ScWO4 (Cmmm)

The starting structure is a calculated one, made by putting other elements into a structure from the Materials Project or the Crystallography Open Database and relaxing it with the learned potential PET-OMat.

How was it computed?
We optimised the atoms and lattice with plane-wave r2SCAN in our DFT code, keeping the symmetry. We then ran the hybrid HSE06 (our DFT code) on the result. For comparison we relaxed it with PBEsol (our DFT code).

Computing times, on virtual CPUs of a shared AMD EPYC server
Method | k-points | One run
r2SCAN (our DFT code) | 8×8×12 | 32 s on 1 CPU
r2SCAN (VASP) | 8×8×12 | not given
PBEsol (our DFT code) | 8×8×12 | 20 s on 1 CPU
TM (VASP) | 8×8×12 | not given
r2SCAN (our DFT code, second run) | 8×8×12 | 17 s on 1 CPU
MS-PBEl (VASP) | 8×8×12 | not given
HSE06 (our DFT code) | 8×8×11 | 67 s on 4 CPUs
One run is the wall time to compute the 6-atom cell from scratch, at fixed geometry with those k-points, plus any analysis of its bands, orbitals and charges, which differs between methods.

HSE06 tends to make a metal's bands too wide and its moments too large, so a GGA is often nearer to measurement. The density of states is a broadened average over interpolated bands, and can be 20% or more from the value at the Fermi level itself.

Where are the atoms?
The crystal is orthorhombic (Cmmm). Its primitive cell in JSON:
{"lattice_angstrom": [[3.327, -3.4696, 0.0], [3.327, 3.4696, 0.0], [0.0, 0.0, 3.0093]], "species": ["O", "O", "O", "O", "Sc", "W"], "fractional": [[0.2144, 0.2144, 0.5], [0.7856, 0.7856, 0.5], [0.6954, 0.3046, 0.0], [0.3046, 0.6954, 0.0], [0.0, 0.0, 0.0], [0.5, 0.5, 0.5]]}

What does the calculation predict?
Property | Method and value
Formation energy (eV/atom) | r2SCAN gives −2.848, PBEsol gives −2.694
Volume per atom (Å³) | r2SCAN gives 11.58, PBEsol gives 11.50
Bulk modulus (GPa) | PBEsol gives 214
Density of states at E_F (states/eV per atom) | r2SCAN gives 0.27, HSE06 gives 0.09, PBEsol gives 0.34
Shear modulus (GPa) | PBEsol gives 88
Debye temperature from elasticity (K) | PBEsol gives 523

It has no band gap in r2SCAN, and the states at the Fermi level are mainly W d. It has none in HSE06 either.

What is known of its stability?
At 0 K, PBEsol finds no imaginary vibration at the zone centre.